Relaxed structures: Cs2AgInBr6

In Cs2AgInBr6, every Ag atom was replaced by Li, Cu or Au. Each began in the structure of Cs2AgInBr6, and the atoms and the lattice relaxed within its symmetry.

Cs2LiInBr6 (Fm-3m), relaxed in PBE (VASP):
{"group": "Fm-3m", "cell": {"a": 11.093}, "sites": [["Br", "24e", 0, 0, 0.2458], ["Cs", "8c", 0.25, 0.25, 0.25], ["In", "4a", 0, 0, 0], ["Li", "4b", 0, 0, 0.5]]}

Cs2CuInBr6 (Fm-3m), unstable to distortion according to a learned potential, relaxed in PBE (VASP):
{"group": "Fm-3m", "cell": {"a": 10.942}, "sites": [["Br", "24e", 0, 0, 0.2536], ["Cs", "8c", 0.25, 0.25, 0.25], ["Cu", "4b", 0, 0, 0.5], ["In", "4a", 0, 0, 0]]}

Cs2AuInBr6 (Fm-3m), held on the lattice of Cs2AgInBr6, relaxed in PBE (VASP):
{"group": "Fm-3m", "cell": {"a": 11.212}, "sites": [["Au", "4b", 0, 0, 0.5], ["Br", "24e", 0, 0, 0.2493], ["Cs", "8c", 0.25, 0.25, 0.25], ["In", "4a", 0, 0, 0]]}
